Relaxed structures: Ti2NbRu6Al3

Films of Ti2NbRu6Al3 with (10-10) faces were cut to different thicknesses. Each has the bulk's composition, and bare surfaces. Indices refer to the conventional cell of the ordered crystal (P-3m1). On the cubic axes of the simpler crystal in which Ti and Nb aren't told apart, (10-10) is of the type {211}. The in-plane lattice was held at the bulk's, and all atoms relaxed.

Ti2NbRu6Al3 (P-3m1), relaxed in r2SCAN+SOC:
{"group": "P-3m1", "cell": {"a": 4.305, "c": 10.542}, "sites": [["Al", "1a", 0, 0, 0], ["Al", "2d", "1/3", "2/3", 0.3293], ["Nb", "1b", 0, 0, 0.5], ["Ru", "2c", 0, 0, 0.2487], ["Ru", "2d", "1/3", "2/3", 0.0827], ["Ru", "2d", "1/3", "2/3", 0.5841], ["Ti", "2d", "1/3", "2/3", 0.8363]]}

The (10-10) surface of Ti2NbRu6Al3 (P-3m1), 3.7 Å film, relaxed in r2SCAN:
12
Lattice="4.3037 0 0 0 10.5439 0 0 0 15.4735" pbc="T T F"
Al 0 3.574 6.466
Ru 0 6.161 6.618
Ti 0 8.793 6.635
Ru 0 1.086 6.717
Al 2.152 0 7.737
Ru 2.152 2.651 7.713
Nb 2.152 5.272 7.737
Ru 2.152 7.893 7.76
Ti 0 1.751 8.839
Ru 0 9.458 8.757
Ru 0 4.382 8.856
Al 0 6.97 9.008

The (10-10) surface of Ti2NbRu6Al3 (P-3m1), 3.7 Å film, relaxed in PBEsol:
12
Lattice="4.2841 0 0 0 10.4971 0 0 0 15.4735" pbc="T T F"
Al 0 3.562 6.444
Ru 0 6.148 6.638
Ti 0 8.745 6.625
Ru 0 1.079 6.737
Al 2.142 0 7.737
Ru 2.142 2.646 7.721
Nb 2.142 5.249 7.737
Ru 2.142 7.851 7.753
Ru 0 9.418 8.736
Ti 0 1.753 8.849
Ru 0 4.349 8.835
Al 0 6.935 9.029

The (10-10) surface of Ti2NbRu6Al3 (P-3m1), 3.7 Å film, relaxed in r2SCAN+SOC:
12
Lattice="4.305 0 0 0 10.5435 0 0 0 15.4735" pbc="T T F"
Al 0 3.575 6.465
Ru 0 6.161 6.618
Ti 0 8.792 6.634
Ru 0 1.086 6.718
Al 2.152 0 7.737
Ru 2.152 2.651 7.711
Nb 2.152 5.272 7.737
Ru 2.152 7.892 7.762
Ti 0 1.751 8.839
Ru 0 9.458 8.756
Ru 0 4.383 8.856
Al 0 6.968 9.008

The (10-10) surface of Ti2NbRu6Al3 (P-3m1), 7.4 Å film, relaxed in r2SCAN:
24
Lattice="4.3037 0 0 0 10.5439 0 0 0 19.1837" pbc="T T F"
Al 0 3.542 6.554
Ru 0 6.124 6.636
Ru 0 0.962 6.673
Ti 0 8.875 6.701
Al 2.152 0.013 7.701
Ru 2.152 2.594 7.713
Nb 2.152 5.271 7.652
Ru 2.152 7.958 7.724
Ti 0 1.748 8.962
Ru 0 4.4 9.021
Al 0 7.038 9.017
Ru 0 9.663 8.968
Ru 2.152 0.881 10.216
Al 2.152 3.506 10.167
Ru 2.152 6.144 10.162
Ti 2.152 8.796 10.222
Ru 0 2.586 11.459
Nb 0 5.273 11.532
Ru 0 7.95 11.471
Al 0 10.531 11.483
Ti 2.152 1.669 12.483
Ru 2.152 4.42 12.548
Ru 2.152 9.581 12.51
Al 2.152 7.001 12.63

The (10-10) surface of Ti2NbRu6Al3 (P-3m1), 7.4 Å film, relaxed in PBEsol:
24
Lattice="4.2841 0 0 0 10.4971 0 0 0 19.1837" pbc="T T F"
Al 0 3.535 6.545
Ru 0 0.97 6.7
Ru 0 6.119 6.662
Ti 0 8.836 6.712
Al 2.142 0.01 7.696
Ru 2.142 2.59 7.718
Nb 2.142 5.243 7.658
Ru 2.142 7.92 7.73
Ti 0 1.748 8.967
Ru 0 4.384 9.02
Al 0 7.015 9.024
Ru 0 9.623 8.972
Ru 2.142 0.874 10.211
Al 2.142 3.482 10.16
Ru 2.142 6.113 10.164
Ti 2.142 8.749 10.216
Ru 0 2.578 11.454
Nb 0 5.254 11.525
Ru 0 7.907 11.466
Al 0 10.487 11.488
Ti 2.142 1.661 12.472
Ru 2.142 4.378 12.522
Ru 2.142 9.527 12.484
Al 2.142 6.962 12.638

The (10-10) surface of Ti2NbRu6Al3 (P-3m1), 7.4 Å film, relaxed in r2SCAN+SOC:
24
Lattice="4.305 0 0 0 10.5435 0 0 0 19.1837" pbc="T T F"
Al 0 3.544 6.554
Ru 0 6.126 6.634
Ru 0 0.965 6.674
Ti 0 8.874 6.699
Al 2.152 0.012 7.701
Ru 2.152 2.595 7.712
Nb 2.152 5.271 7.652
Ru 2.152 7.957 7.723
Ti 0 1.749 8.964
Ru 0 4.4 9.022
Al 0 7.038 9.016
Ru 0 9.662 8.968
Ru 2.152 0.881 10.216
Al 2.152 3.505 10.168
Ru 2.152 6.144 10.162
Ti 2.152 8.795 10.22
Ru 0 2.586 11.46
Nb 0 5.272 11.532
Ru 0 7.948 11.472
Al 0 10.531 11.483
Ti 2.152 1.669 12.485
Ru 2.152 4.418 12.55
Ru 2.152 9.579 12.509
Al 2.152 7 12.63

The (10-10) surface of Ti2NbRu6Al3 (P-3m1), 11.1 Å film, relaxed in r2SCAN:
36
Lattice="4.3037 0 0 0 10.5439 0 0 0 22.8939" pbc="T T F"
Al 0 3.526 6.541
Ru 0 6.125 6.604
Ru 0 0.955 6.667
Ti 0 8.882 6.704
Al 2.152 0.001 7.745
Ru 2.152 2.564 7.669
Nb 2.152 5.241 7.653
Ru 2.152 7.946 7.721
Ti 0 1.742 8.994
Ru 0 4.375 8.97
Al 0 7.021 8.986
Ru 0 9.644 8.97
Ru 2.152 0.865 10.214
Al 2.152 3.465 10.196
Ru 2.152 6.132 10.16
Ti 2.152 8.805 10.217
Al 0 0 11.447
Nb 0 5.272 11.447
Ru 0 7.912 11.429
Ru 0 2.631 11.465
Ti 2.152 1.739 12.677
Ru 2.152 4.412 12.734
Al 2.152 7.079 12.697
Ru 2.152 9.679 12.679
Ru 0 0.9 13.924
Al 0 3.523 13.908
Ru 0 6.169 13.924
Ti 0 8.802 13.9
Al 2.152 -0.001 15.149
Ru 2.152 2.598 15.173
Nb 2.152 5.303 15.241
Ru 2.152 7.98 15.225
Ti 0 1.662 16.19
Ru 0 9.589 16.227
Ru 0 4.419 16.29
Al 0 7.018 16.353

The (10-10) surface of Ti2NbRu6Al3 (P-3m1), 11.1 Å film, relaxed in PBEsol:
36
Lattice="4.2841 0 0 0 10.4971 0 0 0 22.8939" pbc="T T F"
Al 0 3.516 6.536
Ru 0 6.116 6.642
Ru 0 0.959 6.7
Ti 0 8.841 6.721
Ru 2.142 2.561 7.689
Nb 2.142 5.208 7.664
Ru 2.142 7.905 7.736
Al 2.142 10.496 7.743
Ti 0 1.739 9.001
Ru 0 4.358 8.979
Al 0 6.996 9.003
Ru 0 9.602 8.982
Ru 2.142 0.86 10.22
Al 2.142 3.45 10.203
Ru 2.142 6.105 10.169
Ti 2.142 8.769 10.217
Al 0 0 11.447
Nb 0 5.249 11.447
Ru 0 7.878 11.43
Ru 0 2.619 11.463
Ti 2.142 1.728 12.676
Ru 2.142 4.392 12.725
Al 2.142 7.047 12.691
Ru 2.142 9.638 12.674
Ru 0 0.895 13.912
Al 0 3.501 13.891
Ru 0 6.139 13.915
Ti 0 8.758 13.893
Al 2.142 0.001 15.151
Ru 2.142 2.592 15.157
Nb 2.142 5.289 15.23
Ru 2.142 7.936 15.205
Ti 0 1.656 16.172
Ru 0 9.539 16.194
Ru 0 4.381 16.252
Al 0 6.981 16.358

The (10-10) surface of Ti2NbRu6Al3 (P-3m1), 11.1 Å film, relaxed in r2SCAN+SOC:
36
Lattice="4.305 0 0 0 10.5435 0 0 0 22.8939" pbc="T T F"
Al 0 3.527 6.541
Ru 0 6.126 6.603
Ru 0 0.956 6.667
Ti 0 8.881 6.703
Al 2.152 0.001 7.744
Ru 2.152 2.565 7.668
Nb 2.152 5.242 7.653
Ru 2.152 7.946 7.72
Ti 0 1.742 8.993
Ru 0 4.376 8.969
Al 0 7.022 8.986
Ru 0 9.644 8.97
Ru 2.152 0.865 10.215
Al 2.152 3.466 10.196
Ru 2.152 6.132 10.161
Ti 2.152 8.805 10.216
Al 0 0 11.447
Nb 0 5.272 11.447
Ru 0 7.912 11.429
Ru 0 2.631 11.465
Ti 2.152 1.739 12.677
Ru 2.152 4.411 12.733
Al 2.152 7.078 12.698
Ru 2.152 9.678 12.679
Ru 0 0.899 13.924
Al 0 3.521 13.908
Ru 0 6.168 13.924
Ti 0 8.801 13.9
Al 2.152 10.542 15.149
Ru 2.152 2.598 15.174
Nb 2.152 5.302 15.241
Ru 2.152 7.978 15.225
Ti 0 1.662 16.191
Ru 0 9.587 16.227
Ru 0 4.417 16.291
Al 0 7.017 16.353
